Relaxed structures: Sc3AlN2

One point defect at a time was put into Sc3AlN2: N vacancy; Al vacancy. The perfect cell has 48 atoms. Its lattice was held, and the atoms relaxed.

Sc3AlN2 (P63/mmc), relaxed in r2SCAN+D3(BJ)-ATM:
{"group": "P6_3/mmc", "cell": {"a": 3.187, "c": 19.645}, "sites": [["Al", "2b", 0, 0, 0.25], ["N", "4f", "1/3", "2/3", 0.5678], ["Sc", "2a", 0, 0, 0], ["Sc", "4f", "1/3", "2/3", 0.1275]]}

A neutral N vacancy in Sc3AlN2 (P63/mmc), 48-atom cell, relaxed in r2SCAN:
{"group": "P3m1", "cell": {"a": 6.391, "c": 19.711}, "sites": [["Al", "1b", "1/3", "2/3", 0.2498], ["Al", "1b", "1/3", "2/3", 0.7505], ["Al", "3d", 0.3322, 0.1661, 0.7498], ["Al", "3d", 0.3323, 0.1661, 0.25], ["N", "1a", 0, 0, 0.9321], ["N", "1c", "2/3", "1/3", 0.0677], ["N", "1c", "2/3", "1/3", 0.4328], ["N", "3d", 0.0009, 0.5004, 0.568], ["N", "3d", 0.1661, 0.3322, 0.4328], ["N", "3d", 0.1667, 0.3334, 0.0676], ["N", "3d", 0.5, 0, 0.932], ["Sc", "1a", 0, 0, 0.1271], ["Sc", "1a", 0, 0, 0.3733], ["Sc", "1b", "1/3", "2/3", 0.5003], ["Sc", "1b", "1/3", "2/3", 0.9999], ["Sc", "1c", "2/3", "1/3", 0.6271], ["Sc", "1c", "2/3", "1/3", 0.8728], ["Sc", "3d", 0.002, 0.501, 0.3718], ["Sc", "3d", 0.1664, 0.3328, 0.8727], ["Sc", "3d", 0.1715, 0.3429, 0.6297], ["Sc", "3d", 0.3333, 0.1667, 0.9999], ["Sc", "3d", 0.3426, 0.1713, 0.4981], ["Sc", "3d", 0.5, 0, 0.1272]]}

A neutral N vacancy in Sc3AlN2 (P63/mmc), 48-atom cell, relaxed in PBEsol:
{"group": "P3m1", "cell": {"a": 6.345, "c": 19.625}, "sites": [["Al", "1b", "1/3", "2/3", 0.2498], ["Al", "1b", "1/3", "2/3", 0.7502], ["Al", "3d", 0.3321, 0.166, 0.7498], ["Al", "3d", 0.3329, 0.1665, 0.2499], ["N", "1a", 0, 0, 0.9321], ["N", "1c", "2/3", "1/3", 0.0676], ["N", "1c", "2/3", "1/3", 0.4328], ["N", "3d", 0, 0.5, 0.9319], ["N", "3d", 0.0008, 0.5004, 0.5682], ["N", "3d", 0.1661, 0.3322, 0.4327], ["N", "3d", 0.1667, 0.3334, 0.0676], ["Sc", "1a", 0, 0, 0.1264], ["Sc", "1a", 0, 0, 0.374], ["Sc", "1b", "1/3", "2/3", 0.5003], ["Sc", "1b", "1/3", "2/3", 0.9998], ["Sc", "1c", "2/3", "1/3", 0.6267], ["Sc", "1c", "2/3", "1/3", 0.8733], ["Sc", "3d", 0.002, 0.501, 0.3727], ["Sc", "3d", 0.1664, 0.3328, 0.8733], ["Sc", "3d", 0.1711, 0.3423, 0.6289], ["Sc", "3d", 0.3333, 0.1667, 0.9999], ["Sc", "3d", 0.3425, 0.1713, 0.4983], ["Sc", "3d", 0.5, 0, 0.1265]]}

A neutral N vacancy in Sc3AlN2 (P63/mmc), 48-atom cell, relaxed in r2SCAN+D3(BJ)-ATM:
{"group": "P3m1", "cell": {"a": 6.373, "c": 19.645}, "sites": [["Al", "1b", "1/3", "2/3", 0.2498], ["Al", "1b", "1/3", "2/3", 0.7505], ["Al", "3d", 0.3319, 0.166, 0.7498], ["Al", "3d", 0.3323, 0.1662, 0.25], ["N", "1a", 0, 0, 0.9321], ["N", "1c", "2/3", "1/3", 0.0677], ["N", "1c", "2/3", "1/3", 0.4327], ["N", "3d", 0.0008, 0.5004, 0.568], ["N", "3d", 0.1661, 0.3322, 0.4327], ["N", "3d", 0.1667, 0.3334, 0.0677], ["N", "3d", 0.5, 0, 0.9319], ["Sc", "1a", 0, 0, 0.1273], ["Sc", "1a", 0, 0, 0.3731], ["Sc", "1b", "1/3", "2/3", 0.5003], ["Sc", "1b", "1/3", "2/3", 0.9999], ["Sc", "1c", "2/3", "1/3", 0.6273], ["Sc", "1c", "2/3", "1/3", 0.8725], ["Sc", "3d", 0.002, 0.501, 0.3717], ["Sc", "3d", 0.1664, 0.3328, 0.8725], ["Sc", "3d", 0.1713, 0.3426, 0.6299], ["Sc", "3d", 0.3333, 0.1667, 0.9999], ["Sc", "3d", 0.3423, 0.1712, 0.4982], ["Sc", "3d", 0.5, 0, 0.1274]]}

A neutral Al vacancy in Sc3AlN2 (P63/mmc), 48-atom cell, relaxed in r2SCAN:
{"group": "P-6m2", "cell": {"a": 6.391, "c": 19.711}, "sites": [["Al", "1f", "2/3", "1/3", 0.5], ["Al", "3j", 0.181, 0.362, 0], ["Al", "3k", 0.1672, 0.3345, 0.5], ["N", "2g", 0, 0, 0.1803], ["N", "2h", "1/3", "2/3", 0.3164], ["N", "6n", 0.333, 0.1665, 0.3165], ["N", "6n", 0.5018, 0.0036, 0.1801], ["Sc", "2g", 0, 0, 0.3764], ["Sc", "2h", "1/3", "2/3", 0.1216], ["Sc", "2i", "2/3", "1/3", 0.2484], ["Sc", "6n", 0.1671, 0.3341, 0.2491], ["Sc", "6n", 0.3279, 0.164, 0.1212], ["Sc", "6n", 0.5001, 0.0002, 0.3764]]}

A neutral Al vacancy in Sc3AlN2 (P63/mmc), 48-atom cell, relaxed in PBEsol:
{"group": "P-6m2", "cell": {"a": 6.345, "c": 19.625}, "sites": [["Al", "1b", 0, 0, 0.5], ["Al", "3j", 0.5085, 0.0169, 0], ["Al", "3k", 0.5001, 0.0002, 0.5], ["N", "2h", "1/3", "2/3", 0.1808], ["N", "2i", "2/3", "1/3", 0.3166], ["N", "6n", 0.1667, 0.3335, 0.3167], ["N", "6n", 0.3307, 0.1653, 0.1802], ["Sc", "2g", 0, 0, 0.2486], ["Sc", "2h", "1/3", "2/3", 0.3756], ["Sc", "2i", "2/3", "1/3", 0.1225], ["Sc", "6n", 0.1691, 0.3381, 0.1223], ["Sc", "6n", 0.3332, 0.1666, 0.3756], ["Sc", "6n", 0.5003, 0.0007, 0.2492]]}

A neutral Al vacancy in Sc3AlN2 (P63/mmc), 48-atom cell, relaxed in r2SCAN+D3(BJ)-ATM:
{"group": "P-6m2", "cell": {"a": 6.373, "c": 19.645}, "sites": [["Al", "1f", "2/3", "1/3", 0.5], ["Al", "3j", 0.1811, 0.3622, 0], ["Al", "3k", 0.1672, 0.3344, 0.5], ["N", "2g", 0, 0, 0.1801], ["N", "2h", "1/3", "2/3", 0.3164], ["N", "6n", 0.333, 0.1665, 0.3165], ["N", "6n", 0.5018, 0.0036, 0.18], ["Sc", "2g", 0, 0, 0.3765], ["Sc", "2h", "1/3", "2/3", 0.1215], ["Sc", "2i", "2/3", "1/3", 0.2484], ["Sc", "6n", 0.167, 0.334, 0.249], ["Sc", "6n", 0.3282, 0.1641, 0.1208], ["Sc", "6n", 0.5001, 0.0002, 0.3766]]}
